Relaxed structures: In3Ga2Sb5

Biaxial strain was applied to In3Ga2Sb5 in the (0001) plane. Positive strain is tensile. Indices refer to the conventional cell of the ordered crystal (R3m). On the cubic axes of the simpler crystal in which Ga and In aren't told apart, (0001) is of the type {111}. The atoms and the rest of the lattice relaxed, so that the only stress is the imposed one.

In3Ga2Sb5 (R3m), relaxed in LDA (CP2K):
{"group": "R3m", "cell": {"a": 4.459, "c": 54.673}, "sites": [["Ga", "3a", 0, 0, 0.0008], ["Ga", "3a", 0, 0, 0.7995], ["In", "3a", 0, 0, 0.1984], ["In", "3a", 0, 0, 0.3998], ["In", "3a", 0, 0, 0.6011], ["Sb", "3a", 0, 0, 0.1473], ["Sb", "3a", 0, 0, 0.3487], ["Sb", "3a", 0, 0, 0.5502], ["Sb", "3a", 0, 0, 0.7514], ["Sb", "3a", 0, 0, 0.9528]]}

In3Ga2Sb5 (R3m), -1% biaxial strain in the (0001) plane, relaxed in PBEsol (VASP):
{"group": "R3m", "cell": {"a": 4.454, "c": 55.476}, "sites": [["Ga", "3a", 0, 0, 0.0007], ["Ga", "3a", 0, 0, 0.7994], ["In", "3a", 0, 0, 0.1982], ["In", "3a", 0, 0, 0.3996], ["In", "3a", 0, 0, 0.6009], ["Sb", "3a", 0, 0, 0.1474], ["Sb", "3a", 0, 0, 0.3488], ["Sb", "3a", 0, 0, 0.5503], ["Sb", "3a", 0, 0, 0.7516], ["Sb", "3a", 0, 0, 0.953]]}

In3Ga2Sb5 (R3m), -1% biaxial strain in the (0001) plane, relaxed in LDA (CP2K):
{"group": "R3m", "cell": {"a": 4.415, "c": 54.995}, "sites": [["Ga", "3a", 0, 0, 0.0007], ["Ga", "3a", 0, 0, 0.7993], ["In", "3a", 0, 0, 0.1982], ["In", "3a", 0, 0, 0.3996], ["In", "3a", 0, 0, 0.6009], ["Sb", "3a", 0, 0, 0.1474], ["Sb", "3a", 0, 0, 0.3488], ["Sb", "3a", 0, 0, 0.5503], ["Sb", "3a", 0, 0, 0.7516], ["Sb", "3a", 0, 0, 0.953]]}

In3Ga2Sb5 (R3m), -2% biaxial strain in the (0001) plane, relaxed in PBEsol (VASP):
{"group": "R3m", "cell": {"a": 4.409, "c": 55.807}, "sites": [["Ga", "3a", 0, 0, 0.0006], ["Ga", "3a", 0, 0, 0.7992], ["In", "3a", 0, 0, 0.198], ["In", "3a", 0, 0, 0.3994], ["In", "3a", 0, 0, 0.6007], ["Sb", "3a", 0, 0, 0.1476], ["Sb", "3a", 0, 0, 0.349], ["Sb", "3a", 0, 0, 0.5505], ["Sb", "3a", 0, 0, 0.7518], ["Sb", "3a", 0, 0, 0.9532]]}

In3Ga2Sb5 (R3m), -2% biaxial strain in the (0001) plane, relaxed in LDA (CP2K):
{"group": "R3m", "cell": {"a": 4.37, "c": 55.319}, "sites": [["Ga", "3a", 0, 0, 0.2008], ["Ga", "3a", 0, 0, 0.9994], ["In", "3a", 0, 0, 0.3992], ["In", "3a", 0, 0, 0.6006], ["In", "3a", 0, 0, 0.802], ["Sb", "3a", 0, 0, 0.0468], ["Sb", "3a", 0, 0, 0.2482], ["Sb", "3a", 0, 0, 0.4495], ["Sb", "3a", 0, 0, 0.6511], ["Sb", "3a", 0, 0, 0.8524]]}

In3Ga2Sb5 (R3m), -3% biaxial strain in the (0001) plane, relaxed in PBEsol (VASP):
{"group": "R3m", "cell": {"a": 4.364, "c": 56.155}, "sites": [["Ga", "3a", 0, 0, 0.0005], ["Ga", "3a", 0, 0, 0.7991], ["In", "3a", 0, 0, 0.1977], ["In", "3a", 0, 0, 0.3992], ["In", "3a", 0, 0, 0.6005], ["Sb", "3a", 0, 0, 0.1477], ["Sb", "3a", 0, 0, 0.3491], ["Sb", "3a", 0, 0, 0.5507], ["Sb", "3a", 0, 0, 0.752], ["Sb", "3a", 0, 0, 0.9534]]}

In3Ga2Sb5 (R3m), -3% biaxial strain in the (0001) plane, relaxed in LDA (CP2K):
{"group": "R3m", "cell": {"a": 4.325, "c": 55.658}, "sites": [["Ga", "3a", 0, 0, 0.2009], ["Ga", "3a", 0, 0, 0.9995], ["In", "3a", 0, 0, 0.3994], ["In", "3a", 0, 0, 0.6008], ["In", "3a", 0, 0, 0.8022], ["Sb", "3a", 0, 0, 0.0466], ["Sb", "3a", 0, 0, 0.248], ["Sb", "3a", 0, 0, 0.4493], ["Sb", "3a", 0, 0, 0.6509], ["Sb", "3a", 0, 0, 0.8523]]}

In3Ga2Sb5 (R3m), -3% biaxial strain in the (0001) plane, other dimensions held, relaxed in PBEsol (VASP):
{"group": "R3m", "cell": {"a": 4.364, "c": 55.149}, "sites": [["Ga", "3a", 0, 0, 0.0007], ["Ga", "3a", 0, 0, 0.7993], ["In", "3a", 0, 0, 0.1979], ["In", "3a", 0, 0, 0.3993], ["In", "3a", 0, 0, 0.6007], ["Sb", "3a", 0, 0, 0.1475], ["Sb", "3a", 0, 0, 0.3489], ["Sb", "3a", 0, 0, 0.5505], ["Sb", "3a", 0, 0, 0.7519], ["Sb", "3a", 0, 0, 0.9533]]}

In3Ga2Sb5 (R3m), -3% biaxial strain in the (0001) plane, other dimensions held, relaxed in LDA (CP2K):
{"group": "R3m", "cell": {"a": 4.325, "c": 54.668}, "sites": [["Ga", "3a", 0, 0, 0.2007], ["Ga", "3a", 0, 0, 0.9993], ["In", "3a", 0, 0, 0.3993], ["In", "3a", 0, 0, 0.6007], ["In", "3a", 0, 0, 0.8021], ["Sb", "3a", 0, 0, 0.0467], ["Sb", "3a", 0, 0, 0.2481], ["Sb", "3a", 0, 0, 0.4495], ["Sb", "3a", 0, 0, 0.6511], ["Sb", "3a", 0, 0, 0.8525]]}
